Relaxed structures: Ta3CSe3

One point defect at a time was put into a sheet of Ta3CSe3: C vacancy; Se-on-C antisite; Ta vacancy. The perfect cell has 28 atoms. Its lattice was held, and the atoms relaxed.

A sheet of Ta3CSe3, relaxed in r2SCAN:
28
Lattice="0 9.9226 0 -5.7288 0 0 0 0 18.9934" pbc="T T F"
Se -1.886 0 6.545
Se -4.781 1.638 6.547
Se -1.917 3.323 6.547
Se -4.751 4.961 6.545
Se -1.917 6.599 6.547
Se -4.781 8.285 6.547
Ta -3.71 0 8.277
Ta -1.002 1.744 8.279
Ta -3.866 3.217 8.279
Ta -0.845 4.961 8.277
Ta -3.866 6.706 8.279
Ta -1.002 8.178 8.279
C -2.864 1.654 9.497
C 0 3.308 9.497
C 0 6.615 9.497
C -2.864 8.269 9.497
Ta -2.019 0 10.716
Ta -4.727 1.744 10.715
Ta -1.862 3.217 10.715
Ta -4.884 4.961 10.716
Ta -1.862 6.706 10.715
Ta -4.727 8.178 10.715
Se -3.842 0 12.448
Se -0.948 1.638 12.446
Se -3.812 3.323 12.446
Se -0.978 4.961 12.448
Se -3.812 6.599 12.446
Se -0.948 8.285 12.446

A sheet of Ta3CSe3, relaxed in PBEsol:
28
Lattice="0 9.7837 0 -5.6486 0 0 0 0 18.9934" pbc="T T F"
Se -1.864 0 6.529
Se -4.716 1.616 6.529
Se -1.891 3.276 6.529
Se -4.688 4.892 6.529
Se -1.891 6.507 6.529
Se -4.716 8.168 6.529
Ta -3.67 0 8.28
Ta -0.986 1.713 8.28
Ta -3.81 3.179 8.28
Ta -0.845 4.892 8.28
Ta -3.81 6.605 8.28
Ta -0.986 8.07 8.28
C -2.824 1.631 9.497
C 0 3.261 9.497
C 0 6.523 9.497
C -2.824 8.153 9.497
Ta -1.979 0 10.714
Ta -4.663 1.713 10.713
Ta -1.839 3.179 10.713
Ta -4.803 4.892 10.714
Ta -1.839 6.605 10.713
Ta -4.663 8.07 10.713
Se -3.785 0 12.464
Se -0.933 1.616 12.464
Se -3.757 3.276 12.464
Se -0.961 4.892 12.464
Se -3.757 6.507 12.464
Se -0.933 8.168 12.464

A sheet of Ta3CSe3, relaxed in r2SCAN+D3(BJ):
28
Lattice="0 9.879 0 -5.7036 0 0 0 0 18.9934" pbc="T T F"
Se -1.879 0 6.542
Se -4.759 1.632 6.545
Se -1.907 3.307 6.545
Se -4.731 4.939 6.542
Se -1.907 6.572 6.545
Se -4.759 8.247 6.545
Ta -3.697 0 8.278
Ta -0.995 1.732 8.28
Ta -3.846 3.207 8.28
Ta -0.846 4.939 8.278
Ta -3.846 6.672 8.28
Ta -0.995 8.147 8.28
C -2.852 1.646 9.497
C 0 3.293 9.497
C 0 6.586 9.497
C -2.852 8.233 9.497
Ta -2.006 0 10.715
Ta -4.709 1.732 10.713
Ta -1.857 3.207 10.713
Ta -4.858 4.939 10.715
Ta -1.857 6.672 10.713
Ta -4.709 8.147 10.713
Se -0.945 1.632 12.449
Se -3.797 3.307 12.449
Se -3.797 6.572 12.449
Se -0.945 8.247 12.449
Se -3.824 0 12.451
Se -0.973 4.939 12.451

A neutral C vacancy in a sheet of Ta3CSe3, 28-atom cell, relaxed in r2SCAN:
27
Lattice="0 9.9226 0 -5.7288 0 0 0 0 18.9934" pbc="T T F"
Se -1.898 0.008 6.555
Se -4.806 1.642 6.575
Se -1.922 3.319 6.553
Se -4.715 4.934 6.579
Se -1.926 6.573 6.577
Se -4.782 8.329 6.578
Ta -3.703 0.038 8.316
Ta -1.029 1.755 8.303
Ta -3.856 3.188 8.327
Ta -0.796 4.916 8.287
Ta -3.899 6.758 8.291
Ta -1.052 8.162 8.289
C 0 3.285 9.497
C 0 6.602 9.497
C -2.864 8.287 9.497
Ta -2.025 0.038 10.678
Ta -4.7 1.755 10.691
Ta -1.873 3.188 10.666
Ta -4.933 4.916 10.706
Ta -1.83 6.758 10.702
Ta -4.677 8.162 10.704
Se -3.831 0.008 12.439
Se -0.923 1.642 12.419
Se -3.807 3.319 12.44
Se -1.013 4.934 12.415
Se -3.803 6.573 12.416
Se -0.947 8.329 12.415

A neutral C vacancy in a sheet of Ta3CSe3, 28-atom cell, relaxed in PBEsol:
27
Lattice="0 9.7837 0 -5.6486 0 0 0 0 18.9934" pbc="T T F"
Se -1.871 0.014 6.53
Se -4.699 1.633 6.544
Se -1.869 3.252 6.539
Se -4.652 4.858 6.557
Se -1.881 6.501 6.552
Se -4.694 8.201 6.553
Ta -3.669 0.011 8.306
Ta -0.929 1.695 8.29
Ta -3.781 3.191 8.319
Ta -0.814 4.85 8.285
Ta -3.819 6.635 8.29
Ta -1.014 8.083 8.29
C 0 3.248 9.497
C 0 6.517 9.497
C -2.824 8.161 9.497
Ta -1.98 0.011 10.688
Ta -4.72 1.695 10.704
Ta -1.867 3.191 10.674
Ta -4.835 4.85 10.709
Ta -1.83 6.635 10.703
Ta -4.635 8.083 10.704
Se -0.949 1.633 12.45
Se -0.996 4.858 12.436
Se -3.768 6.501 12.441
Se -0.954 8.201 12.44
Se -3.778 0.014 12.463
Se -3.78 3.252 12.454

A neutral C vacancy in a sheet of Ta3CSe3, 28-atom cell, relaxed in r2SCAN+D3(BJ):
27
Lattice="0 9.879 0 -5.7036 0 0 0 0 18.9934" pbc="T T F"
Se -1.89 0.009 6.551
Se -4.778 1.639 6.57
Se -1.908 3.3 6.55
Se -4.696 4.911 6.576
Se -1.913 6.549 6.573
Se -4.756 8.289 6.575
Ta -3.692 0.035 8.315
Ta -1.01 1.739 8.301
Ta -3.831 3.183 8.327
Ta -0.8 4.895 8.287
Ta -3.875 6.72 8.291
Ta -1.042 8.135 8.29
C 0 3.274 9.497
C 0 6.573 9.497
C -2.852 8.248 9.497
Ta -2.012 0.035 10.678
Ta -4.694 1.739 10.693
Ta -1.872 3.183 10.667
Ta -4.904 4.895 10.707
Ta -1.829 6.72 10.702
Ta -4.661 8.135 10.703
Se -3.814 0.009 12.443
Se -0.926 1.639 12.423
Se -3.796 3.3 12.443
Se -1.008 4.911 12.418
Se -3.791 6.549 12.421
Se -0.948 8.289 12.419

A neutral Se-on-C antisite in a sheet of Ta3CSe3, 28-atom cell, relaxed in r2SCAN:
28
Lattice="0 9.9226 0 -5.7288 0 0 0 0 18.9934" pbc="T T F"
Se -4.828 8.229 6.42
Se -4.652 1.681 6.52
Se -4.853 5.035 6.46
Se -1.947 6.594 6.509
Se -1.866 9.913 6.54
Se -1.899 3.289 6.601
Ta -0.676 1.636 8.248
Ta -3.94 3.596 8.241
Ta -3.812 9.666 8.18
Ta -0.965 4.96 8.302
Ta -3.888 6.693 8.265
Ta -1.024 8.159 8.256
Se -2.864 1.686 9.497
C 0 3.349 9.497
C 0 6.62 9.497
C -2.864 8.203 9.497
Ta -5.052 1.636 10.746
Ta -4.764 4.96 10.692
Ta -1.84 6.693 10.728
Ta -4.705 8.159 10.738
Ta -1.788 3.596 10.752
Ta -1.917 9.666 10.813
Se -3.83 3.289 12.392
Se -1.077 1.681 12.473
Se -0.876 5.035 12.533
Se -3.782 6.594 12.484
Se -3.863 9.913 12.453
Se -0.901 8.229 12.573

A neutral Se-on-C antisite in a sheet of Ta3CSe3, 28-atom cell, relaxed in PBEsol:
28
Lattice="0 9.7837 0 -5.6486 0 0 0 0 18.9934" pbc="T T F"
Se -4.78 4.961 6.44
Se -4.761 8.102 6.404
Se -4.577 1.659 6.502
Se -1.915 6.505 6.485
Se -1.85 9.779 6.521
Se -1.871 3.242 6.569
Ta -0.678 1.629 8.233
Ta -3.872 3.536 8.239
Ta -3.777 9.529 8.185
Ta -0.941 4.904 8.294
Ta -3.82 6.584 8.266
Ta -0.999 8.053 8.254
Se -2.824 1.649 9.497
C 0 3.308 9.497
C 0 6.528 9.497
C -2.824 8.086 9.497
Ta -4.708 4.904 10.699
Ta -1.829 6.584 10.728
Ta -4.65 8.053 10.739
Ta -4.971 1.629 10.761
Ta -1.776 3.536 10.754
Ta -1.872 9.529 10.809
Se -3.778 3.242 12.425
Se -1.072 1.659 12.492
Se -3.734 6.505 12.509
Se -3.799 9.779 12.472
Se -0.869 4.961 12.553
Se -0.888 8.102 12.589

A neutral Se-on-C antisite in a sheet of Ta3CSe3, 28-atom cell, relaxed in r2SCAN+D3(BJ):
28
Lattice="0 9.879 0 -5.7036 0 0 0 0 18.9934" pbc="T T F"
Se -4.809 8.189 6.414
Se -4.632 1.676 6.515
Se -4.83 5.01 6.457
Se -1.937 6.568 6.504
Se -1.867 9.871 6.538
Se -1.89 3.274 6.596
Ta -0.676 1.625 8.243
Ta -3.915 3.582 8.243
Ta -3.813 9.623 8.181
Ta -0.962 4.943 8.3
Ta -3.866 6.657 8.264
Ta -1.016 8.131 8.255
Se -2.852 1.672 9.497
C 0 3.332 9.497
C 0 6.593 9.497
C -2.852 8.171 9.497
Ta -4.742 4.943 10.693
Ta -1.838 6.657 10.73
Ta -4.687 8.131 10.739
Ta -5.028 1.625 10.75
Ta -1.788 3.582 10.75
Ta -1.89 9.623 10.813
Se -3.813 3.274 12.398
Se -1.071 1.676 12.478
Se -0.874 5.01 12.536
Se -3.766 6.568 12.489
Se -3.836 9.871 12.456
Se -0.895 8.189 12.579

A neutral Ta vacancy in a sheet of Ta3CSe3, 28-atom cell, relaxed in r2SCAN:
27
Lattice="0 9.9226 0 -5.7288 0 0 0 0 18.9934" pbc="T T F"
Se -1.932 6.642 6.537
Se -4.751 1.644 6.581
Se -1.961 3.363 6.556
Se -4.735 4.97 6.594
Se -4.793 8.332 6.592
Se -1.856 9.913 6.576
Ta -0.952 1.872 8.247
Ta -3.632 0.067 8.303
Ta -0.864 5.043 8.259
Ta -3.89 6.752 8.29
Ta -1.004 8.166 8.333
Ta -3.905 3.198 8.385
C -2.818 1.636 9.474
C -0.044 3.311 9.481
C -5.706 6.599 9.517
C -2.86 8.294 9.524
Ta -1.866 3.132 10.7
Ta -4.94 4.888 10.703
Ta -1.819 6.704 10.71
Ta -4.671 8.106 10.745
Ta -2.105 0.032 10.777
Se -0.842 1.612 12.319
Se -3.879 3.24 12.317
Se -3.921 0.013 12.37
Se -1.013 4.933 12.434
Se -3.792 6.508 12.437
Se -0.925 8.291 12.425

A neutral Ta vacancy in a sheet of Ta3CSe3, 28-atom cell, relaxed in PBEsol:
27
Lattice="0 9.7837 0 -5.6486 0 0 0 0 18.9934" pbc="T T F"
Se -1.934 3.302 6.539
Se -1.899 6.55 6.524
Se -4.692 1.623 6.561
Se -4.676 4.899 6.564
Se -4.724 8.21 6.577
Se -1.836 9.774 6.561
Ta -3.599 0.059 8.307
Ta -0.941 1.824 8.263
Ta -0.858 4.959 8.262
Ta -3.823 6.637 8.292
Ta -0.983 8.066 8.331
Ta -3.838 3.168 8.371
C -2.803 1.621 9.486
C -0.031 3.264 9.491
C -5.632 6.512 9.517
C -2.817 8.171 9.527
Ta -2.034 0.03 10.748
Ta -1.861 3.126 10.682
Ta -4.858 4.841 10.704
Ta -1.808 6.595 10.715
Ta -4.612 8.008 10.75
Se -0.803 1.617 12.324
Se -3.859 3.128 12.329
Se -3.843 0.034 12.379
Se -0.997 4.865 12.461
Se -3.742 6.421 12.468
Se -0.918 8.173 12.451

A neutral Ta vacancy in a sheet of Ta3CSe3, 28-atom cell, relaxed in r2SCAN+D3(BJ):
27
Lattice="0 9.879 0 -5.7036 0 0 0 0 18.9934" pbc="T T F"
Se -1.921 6.613 6.536
Se -4.731 1.639 6.577
Se -1.95 3.343 6.554
Se -4.718 4.948 6.59
Se -4.772 8.293 6.59
Se -1.852 9.869 6.574
Ta -3.624 0.065 8.305
Ta -0.945 1.856 8.251
Ta -0.867 5.019 8.262
Ta -3.869 6.716 8.291
Ta -0.997 8.137 8.334
Ta -3.884 3.192 8.383
C -2.81 1.63 9.474
C -0.04 3.295 9.483
C -5.682 6.57 9.517
C -2.847 8.257 9.525
Ta -1.862 3.126 10.696
Ta -4.913 4.869 10.703
Ta -1.815 6.668 10.71
Ta -4.654 8.076 10.745
Ta -2.087 0.033 10.771
Se -0.83 1.61 12.317
Se -3.867 3.213 12.32
Se -3.899 0.018 12.371
Se -1.008 4.911 12.438
Se -3.777 6.482 12.441
Se -0.923 8.252 12.428
